Relaxed structures: Fe8Pt3Ni

One point defect at a time was put into Fe8Pt3Ni: Fe vacancy (site 4 of 5); Ni vacancy; Pt vacancy (next to 10 Fe and 2 Ni). The perfect cell has 48 atoms. Its lattice was held, and the atoms relaxed.

Fe8Pt3Ni (Pmmm), spin-polarized, relaxed in r2SCAN:
{"group": "Pmmm", "cell": {"a": 3.544, "b": 3.802, "c": 11.541}, "sites": [["Fe", "1e", 0, 0.5, 0], ["Fe", "1h", 0.5, 0.5, 0.5], ["Fe", "2r", 0, 0.5, 0.3303], ["Fe", "2s", 0.5, 0, 0.3302], ["Fe", "2t", 0.5, 0.5, 0.1572], ["Ni", "1b", 0.5, 0, 0], ["Pt", "1c", 0, 0, 0.5], ["Pt", "2q", 0, 0, 0.164]]}

Fe8Pt3Ni (Pmmm), spin-polarized, relaxed in PBEsol:
{"group": "Pmmm", "cell": {"a": 3.633, "b": 3.669, "c": 11.1}, "sites": [["Fe", "1e", 0, 0.5, 0], ["Fe", "1h", 0.5, 0.5, 0.5], ["Fe", "2r", 0, 0.5, 0.3322], ["Fe", "2s", 0.5, 0, 0.3337], ["Fe", "2t", 0.5, 0.5, 0.1628], ["Ni", "1b", 0.5, 0, 0], ["Pt", "1c", 0, 0, 0.5], ["Pt", "2q", 0, 0, 0.164]]}

A neutral Fe vacancy (site 4 of 5) in Fe8Pt3Ni (Pmmm), 48-atom cell, spin-polarized, relaxed in r2SCAN:
{"group": "Fmm2", "cell": {"a": 7.604, "b": 14.175, "c": 23.083}, "sites": [["Fe", "4a", 0, 0, 0.0858], ["Fe", "4a", 0, 0, 0.2514], ["Fe", "4a", 0, 0, 0.4154], ["Fe", "4a", 0, 0, 0.5843], ["Fe", "4a", 0, 0, 0.7488], ["Fe", "8c", 0, 0.1221, 0.9987], ["Fe", "8c", 0, 0.124, 0.8292], ["Fe", "8c", 0, 0.1244, 0.3307], ["Fe", "8c", 0, 0.1247, 0.4986], ["Fe", "8c", 0, 0.1249, 0.6707], ["Fe", "8c", 0, 0.1252, 0.1719], ["Fe", "8c", 0, 0.2472, 0.5843], ["Fe", "8c", 0, 0.2477, 0.2502], ["Fe", "8c", 0, 0.25, 0.915], ["Fe", "16e", 0.24, 0.1191, 0.9152], ["Fe", "16e", 0.2463, 0.126, 0.0843], ["Ni", "16e", 0.2474, 0.1261, 0.7504], ["Pt", "8b", 0.25, 0.25, 0.1677], ["Pt", "8b", 0.25, 0.25, 0.3334], ["Pt", "8b", 0.25, 0.25, 0.4984], ["Pt", "8d", 0.2469, 0, 0.8318], ["Pt", "8d", 0.2493, 0, 0.0007], ["Pt", "8d", 0.2496, 0, 0.1681]]}

A neutral Fe vacancy (site 4 of 5) in Fe8Pt3Ni (Pmmm), 48-atom cell, spin-polarized, relaxed in PBEsol:
{"group": "Fmm2", "cell": {"a": 7.338, "b": 14.533, "c": 22.2}, "sites": [["Fe", "4a", 0, 0, 0.0846], ["Fe", "4a", 0, 0, 0.2522], ["Fe", "4a", 0, 0, 0.4158], ["Fe", "4a", 0, 0, 0.5823], ["Fe", "4a", 0, 0, 0.75], ["Fe", "8c", 0, 0.1236, 0.9992], ["Fe", "8c", 0, 0.1241, 0.4977], ["Fe", "8c", 0, 0.1245, 0.6686], ["Fe", "8c", 0, 0.1248, 0.3337], ["Fe", "8c", 0, 0.125, 0.8313], ["Fe", "8c", 0, 0.1252, 0.17], ["Fe", "8c", 0, 0.2464, 0.5836], ["Fe", "8c", 0, 0.249, 0.25], ["Fe", "8c", 0, 0.2498, 0.4162], ["Fe", "16e", 0.24, 0.122, 0.9166], ["Fe", "16e", 0.2449, 0.1255, 0.0829], ["Ni", "16e", 0.2493, 0.1254, 0.7503], ["Pt", "8b", 0.25, 0.25, 0.168], ["Pt", "8b", 0.25, 0.25, 0.3327], ["Pt", "8b", 0.25, 0.25, 0.499], ["Pt", "8d", 0.2458, 0, 0.9992], ["Pt", "8d", 0.246, 0, 0.8329], ["Pt", "8d", 0.2495, 0, 0.168]]}

A neutral Ni vacancy in Fe8Pt3Ni (Pmmm), 48-atom cell, spin-polarized, relaxed in r2SCAN:
{"group": "Fmmm", "cell": {"a": 7.604, "b": 14.175, "c": 23.083}, "sites": [["Fe", "8d", 0.25, 0, 0.25], ["Fe", "8f", 0.25, 0.25, 0.25], ["Fe", "8i", 0, 0, 0.1658], ["Fe", "8i", 0, 0, 0.3341], ["Fe", "16j", 0.25, 0.25, 0.078], ["Fe", "16m", 0, 0.2471, 0.3367], ["Fe", "16n", 0.2464, 0, 0.0798], ["Fe", "16o", 0.2492, 0.1247, 0], ["Fe", "32p", 0.2487, 0.125, 0.165], ["Ni", "4a", 0, 0, 0], ["Ni", "8h", 0, 0.2477, 0.5], ["Pt", "16m", 0, 0.1194, 0.42], ["Pt", "16m", 0, 0.1258, 0.0817], ["Pt", "16m", 0, 0.126, 0.25]]}

A neutral Ni vacancy in Fe8Pt3Ni (Pmmm), 48-atom cell, spin-polarized, relaxed in PBEsol:
{"group": "Fmmm", "cell": {"a": 7.338, "b": 14.533, "c": 22.2}, "sites": [["Fe", "8d", 0.25, 0, 0.25], ["Fe", "8f", 0.25, 0.25, 0.25], ["Fe", "8i", 0, 0, 0.1672], ["Fe", "8i", 0, 0, 0.3327], ["Fe", "16j", 0.25, 0.25, 0.0803], ["Fe", "16m", 0, 0.2481, 0.3347], ["Fe", "16n", 0.2479, 0, 0.0828], ["Fe", "16o", 0.2499, 0.1243, 0], ["Fe", "32p", 0.2499, 0.1261, 0.3341], ["Ni", "4a", 0, 0, 0], ["Ni", "8h", 0, 0.2487, 0.5], ["Pt", "16m", 0, 0.1215, 0.42], ["Pt", "16m", 0, 0.1254, 0.0818], ["Pt", "16m", 0, 0.1258, 0.2496]]}

A neutral Pt vacancy (next to 10 Fe and 2 Ni) in Fe8Pt3Ni (Pmmm), 48-atom cell, spin-polarized, relaxed in r2SCAN:
{"group": "Fmm2", "cell": {"a": 7.604, "b": 14.175, "c": 23.083}, "sites": [["Fe", "8b", 0.25, 0.25, 0.1649], ["Fe", "8b", 0.25, 0.25, 0.3347], ["Fe", "8b", 0.25, 0.25, 0.4987], ["Fe", "8c", 0, 0.1168, 0.337], ["Fe", "8c", 0, 0.1254, 0.6656], ["Fe", "8c", 0, 0.1255, 0.1648], ["Fe", "8c", 0, 0.1267, 0.8357], ["Fe", "8d", 0.2481, 0, 0.5007], ["Fe", "8d", 0.2492, 0, 0.1654], ["Fe", "8d", 0.2497, 0, 0.8362], ["Fe", "16e", 0.2458, 0.1215, 0.4209], ["Fe", "16e", 0.2483, 0.1256, 0.0783], ["Fe", "16e", 0.2496, 0.1249, 0.2509], ["Ni", "8c", 0, 0.1197, 0.4978], ["Ni", "8c", 0, 0.1259, 0.999], ["Pt", "4a", 0, 0, 0.0819], ["Pt", "4a", 0, 0, 0.2503], ["Pt", "4a", 0, 0, 0.5821], ["Pt", "4a", 0, 0, 0.7506], ["Pt", "4a", 0, 0, 0.9185], ["Pt", "8c", 0, 0.2461, 0.4174], ["Pt", "8c", 0, 0.2483, 0.5809], ["Pt", "8c", 0, 0.2489, 0.2503]]}

A neutral Pt vacancy (next to 10 Fe and 2 Ni) in Fe8Pt3Ni (Pmmm), 48-atom cell, spin-polarized, relaxed in PBEsol:
{"group": "Fmm2", "cell": {"a": 7.338, "b": 14.533, "c": 22.2}, "sites": [["Fe", "8b", 0.25, 0.25, 0.166], ["Fe", "8b", 0.25, 0.25, 0.3344], ["Fe", "8b", 0.25, 0.25, 0.4993], ["Fe", "8c", 0, 0.1212, 0.3358], ["Fe", "8c", 0, 0.1246, 0.8339], ["Fe", "8c", 0, 0.1251, 0.1665], ["Fe", "8c", 0, 0.1252, 0.6668], ["Fe", "8d", 0.2429, 0, 0.4981], ["Fe", "8d", 0.2439, 0, 0.3365], ["Fe", "8d", 0.2497, 0, 0.6661], ["Fe", "16e", 0.244, 0.1226, 0.4183], ["Fe", "16e", 0.249, 0.1245, 0.2511], ["Fe", "16e", 0.2494, 0.1249, 0.0801], ["Ni", "8c", 0, 0.1231, 0.4981], ["Ni", "8c", 0, 0.1249, 0.9994], ["Pt", "4a", 0, 0, 0.0812], ["Pt", "4a", 0, 0, 0.2504], ["Pt", "4a", 0, 0, 0.581], ["Pt", "4a", 0, 0, 0.751], ["Pt", "4a", 0, 0, 0.9184], ["Pt", "8c", 0, 0.2495, 0.5814], ["Pt", "8c", 0, 0.2497, 0.4179], ["Pt", "8c", 0, 0.2497, 0.2508]]}
